Orthorhombic Tb2Pt3Ni4In16 from first principles

The starting structure is that of Tb2Pt7In16 (Cmmm), with the Pt on one of its sites replaced by Ni.

VASP relaxed the atoms and the lattice in PBE, with PBE PAW potentials (Ni_pv, In_d, Tb_3, Pt), a 520 eV cutoff, Gaussian smearing of 0.1 eV and 3×3×6 k-points along the computed cell's own vectors. The spins are collinear and spin–orbit coupling is left out, so no moment has an orbital part. An atom's moment is the part within a sphere round it, so the atoms' moments needn't add up to the cell's.

Computing times, on virtual CPUs of a shared Intel Xeon server
Method | k-points | Work | Runs | Total CPU time
PBE (VASP) | 3×3×6 | 1 cell of 25 atoms, relaxed | 4 | 9.7 h
A total includes any relaxation, mostly from another method's geometry, and further runs for band edges, spin states, other properties or references, whose cells and meshes can differ.

The 4f electrons of Tb are frozen in the core, as in Tb³⁺, so no computed moment includes theirs. By Hund's rules the free ion has 9 μB, from spin and orbit together, and a crystal's field can lower that. The PBE formation energy is against the pure elements, each relaxed by the same method, and has no fitted corrections. In a test on known compounds, such values lay typically 0.05 eV per atom from measured enthalpies, and over 0.18 in one case of ten. It doesn't show whether the crystal is stable against other compounds.

The crystal is orthorhombic (Cmmm). Its 25-atom cell in fractional coordinates:
a, b, c = 11.736, 11.736, 4.395 Å; α, β, γ = 90°, 90°, 117.68°
Ni 0.8858 0.6696 0
Ni 0.6696 0.8858 0
Ni 0.1142 0.3304 0
Ni 0.3304 0.1142 0
In 0.1412 0.5821 0
In 0.3612 0.3612 0
In 0.5821 0.1412 0
In 0.2527 0.4776 0.5
In 0.7473 0.5224 0.5
In 0.8588 0.4178 0
In 0.9663 0.288 0.5
In 0.288 0.9663 0.5
In 0.712 0.0337 0.5
In 0.6388 0.6388 0
In 0.4776 0.2527 0.5
In 0.9249 0.0751 0
In 0.5224 0.7473 0.5
In 0.0337 0.712 0.5
In 0.0751 0.9249 0
In 0.4178 0.8588 0
Tb 0.8327 0.8327 0.5
Tb 0.1673 0.1673 0.5
Pt 0.2753 0.7247 0.5
Pt 0.7247 0.2753 0.5
Pt 0.5 0.5 0.5

Spin moments in μB, without the 4f electrons of Tb, in the same order of atoms:
PBE: 0.00 0.00 0.00 0.00 0.00 0.00 0.00 0.00 0.00 0.00 0.00 0.00 0.00 0.00 0.00 0.00 0.00 0.00 0.00 0.00 0.00 0.00 0.00 0.00 0.00

Net spin moment of the 25-atom cell, without the 4f electrons of Tb: PBE gives 0.00 μB
Formation energy: PBE gives −0.337 eV/atom
Volume: PBE gives 21.44 Å³ per atom

In PBE the state given has no atom with a moment of 0.1 μB or more, and no gap or one of under 0.1 eV. Its spins started with sizes of 1.5 μB on Ni. The crystal was first relaxed from a start with parallel spins, and two other patterns of signs were then tried at that geometry. Both ended with much the same moments as the first. An order that wasn't tried may lie lower. The relaxation kept the symmetry of the atoms and their starting spins. Any distortions of under 0.02 Å were then averaged out.